Relaxed structures: Li4MnVP3O12

In Li4MnVP3O12, every P atom was replaced by As or Sb. Each began in the structure of Li4MnVP3O12, and the atoms and the lattice relaxed within its symmetry.

Li4MnVP3O12 (P1), spin-polarized, relaxed in r2SCAN (our DFT code):
42
Lattice="8.3565 -0.0392 -0.004 -4.1327 7.2785 0.0119 -4.1587 -2.3888 7.7152" pbc="T T T"
Mn 4.187 2.459 0.358
O 0.227 3.006 0.704
O -1.569 5.616 0.706
Li 2.498 0.28 0.824
O 1.435 5.898 0.786
Li -1.475 2.175 1.127
Li 3.115 4.926 1.094
O 2.596 3.138 1.535
O 4.264 0.642 1.585
O -2.735 3.547 1.585
P 5.415 -0.318 1.937
P 1.195 2.657 1.904
P -2.433 5.014 1.873
O -1.586 0.454 2.011
O 1.185 1.095 2.016
O -3.743 5.831 1.951
O 5.086 -0.988 3.241
O 0.647 3.226 3.169
O -1.699 5.204 3.196
Li 3.259 -0.176 3.43
V -0.026 0.082 3.356
Mn 0.142 4.737 4.374
Li -2.973 4.376 4.474
O -4.648 5.722 4.474
O 1.665 0.201 4.586
O -0.947 1.298 4.562
O -1.402 3.635 5.485
O 3.76 -0.713 5.563
O 1.821 4.331 5.583
P -1.286 2.126 5.795
P -5.225 5.127 5.766
P 2.477 0.064 5.871
O -4.116 4.125 6.232
O -2.67 1.665 6.315
O 2.837 1.494 6.355
Li -3.083 -0.169 6.625
Li 1.475 2.79 6.613
O -1.354 -1.091 6.853
O -0.244 1.957 6.928
Li -2.321 4.668 6.919
O 1.733 -0.678 7.009
V -4.117 2.43 7.414

Li4MnVP3O12 (P1), spin-polarized, relaxed in PBEsol (our DFT code):
42
Lattice="8.343 -0.0285 0.008 -4.1168 7.2635 -0.0019 -4.1441 -2.3993 7.7088" pbc="T T T"
Mn 4.179 2.455 0.357
O 0.229 3.008 0.7
O -1.551 5.604 0.685
Li 2.47 0.289 0.825
O 1.436 5.887 0.783
Li -1.467 2.155 1.124
Li 3.127 4.932 1.089
O 2.617 3.138 1.528
O 4.242 0.658 1.597
O -2.739 3.524 1.56
P 1.2 2.686 1.91
P -2.413 4.992 1.856
O -3.719 5.833 1.94
P 5.397 -0.314 1.952
O -1.582 0.444 2.028
O 1.176 1.121 2.068
O 0.673 3.311 3.172
O -1.675 5.165 3.187
O 5.044 -0.976 3.268
Li 3.215 -0.154 3.383
V -0.015 0.062 3.356
Mn 0.149 4.755 4.376
O -4.658 5.707 4.443
O -0.891 1.301 4.541
Li -2.958 4.375 4.464
O 1.67 0.142 4.583
O -1.355 3.641 5.47
O 3.771 -0.778 5.588
O 1.804 4.32 5.587
P -5.214 5.104 5.747
P -1.249 2.12 5.784
P 2.485 0.027 5.876
O -4.093 4.096 6.196
O 2.869 1.466 6.33
O -2.646 1.66 6.286
Li -3.069 -0.166 6.626
Li 1.507 2.762 6.607
O -1.349 -1.094 6.86
O -0.215 1.943 6.934
Li -2.313 4.635 6.916
O 1.731 -0.697 7.031
V -4.093 2.411 7.394

Li4MnVP3O12 (P1), spin-polarized, relaxed in SOGGA (VASP):
42
Lattice="8.3387 -0.0272 0.0003 -4.1136 7.254 0.0017 -4.1493 -2.3972 7.6964" pbc="T T T"
Mn 4.178 2.453 0.356
O 0.232 2.997 0.689
O -1.553 5.6 0.677
Li 2.471 0.292 0.818
O 1.434 5.874 0.784
Li -1.466 2.151 1.117
Li 3.126 4.923 1.082
O 2.615 3.132 1.528
O 4.237 0.656 1.594
O -2.735 3.52 1.563
P 5.394 -0.315 1.947
P 1.198 2.679 1.904
P -2.411 4.99 1.852
O -3.719 5.826 1.937
O -1.58 0.443 2.021
O 1.177 1.114 2.062
O 0.661 3.303 3.162
O -1.668 5.171 3.181
O 5.05 -0.975 3.266
V -0.019 0.061 3.345
Li 3.213 -0.15 3.377
Mn 0.141 4.749 4.368
O -4.655 5.696 4.432
O -0.895 1.295 4.533
Li -2.963 4.379 4.457
O 1.653 0.141 4.573
O -1.361 3.638 5.458
O 3.759 -0.778 5.568
O 1.799 4.318 5.572
P -5.214 5.099 5.737
P -1.255 2.117 5.772
P 2.473 0.026 5.862
O -4.094 4.091 6.188
O 2.859 1.464 6.313
O -2.652 1.657 6.272
Li -3.077 -0.169 6.616
Li 1.5 2.764 6.603
O -1.35 -1.086 6.844
O -0.223 1.941 6.925
Li -2.315 4.625 6.907
O 1.724 -0.699 7.02
V -4.097 2.406 7.382

Li4MnVAs3O12 (P1), spin-polarized, relaxed in PBEsol (our DFT code) (doubtful: two programs disagree under PBEsol):
42
Lattice="8.5553 -0.0203 0.0043 -4.2137 7.4468 0.0262 -4.2555 -2.4378 7.9553" pbc="T T T"
Mn 4.275 2.503 0.444
O 0.148 3.171 0.714
O -1.489 5.799 0.658
Li 2.504 0.309 0.826
O 1.503 5.955 0.756
Li -1.492 2.177 1.112
Li 3.245 5.082 1.058
O 2.787 3.313 1.594
O -2.801 3.471 1.606
O 4.231 0.727 1.655
As -2.449 5.088 1.923
As 5.533 -0.32 2.014
O -1.513 0.483 2.04
As 1.234 2.814 2.036
O -3.877 6.023 1.974
O 1.208 1.083 2.116
Li 3.226 -0.129 3.408
V 0.007 0.06 3.409
O -1.685 5.335 3.41
O 5.123 -0.978 3.491
O 0.64 3.433 3.453
O -0.976 1.25 4.533
O -4.628 5.848 4.513
O 1.72 0.25 4.596
Mn 0.116 4.937 4.601
Li -2.974 4.543 4.681
O -1.377 3.82 5.68
O 1.741 4.467 5.823
O 3.909 -0.871 5.861
As -1.256 2.134 5.951
As -5.335 5.288 5.954
As 2.51 0.064 6.079
O -4.106 4.162 6.421
O -2.797 1.652 6.521
O 2.939 1.649 6.559
Li -3.194 -0.161 6.91
Li 1.559 2.9 6.858
O -1.409 -0.988 7.156
O -0.104 1.931 7.207
Li -2.357 4.739 7.16
O 1.651 -0.753 7.325
V -4.185 2.502 7.615

Li4MnVAs3O12 (P1), spin-polarized, relaxed in SOGGA (VASP):
42
Lattice="8.56 -0.0205 -0.0048 -4.2163 7.4521 0.0317 -4.2662 -2.4382 7.9508" pbc="T T T"
Mn 4.276 2.504 0.454
O -1.482 5.808 0.65
O 0.144 3.171 0.698
O 1.502 5.948 0.747
Li 2.504 0.31 0.82
Li 3.249 5.083 1.045
Li -1.493 2.176 1.101
O 2.794 3.321 1.605
O -2.801 3.464 1.619
O 4.222 0.729 1.661
As -2.446 5.095 1.926
As 5.538 -0.326 2.007
O -1.501 0.482 2.022
As 1.229 2.815 2.036
O -3.885 6.033 1.968
O 1.207 1.073 2.101
Li 3.233 -0.123 3.408
V 0.005 0.059 3.396
O -1.681 5.36 3.423
O 5.142 -0.987 3.5
O 0.608 3.426 3.46
O -0.997 1.235 4.511
O -4.617 5.851 4.499
O 1.701 0.273 4.576
Mn 0.104 4.942 4.603
Li -2.982 4.545 4.681
O -1.381 3.826 5.678
O 3.899 -0.873 5.846
O 1.727 4.478 5.819
As -1.261 2.127 5.943
As -5.34 5.301 5.951
As 2.491 0.069 6.071
O -4.105 4.163 6.415
O -2.814 1.649 6.515
O 2.932 1.665 6.545
Li -3.211 -0.163 6.915
Li 1.552 2.914 6.862
O -1.413 -0.972 7.156
O -0.102 1.923 7.211
Li -2.357 4.74 7.158
O 1.635 -0.758 7.327
V -4.194 2.505 7.605
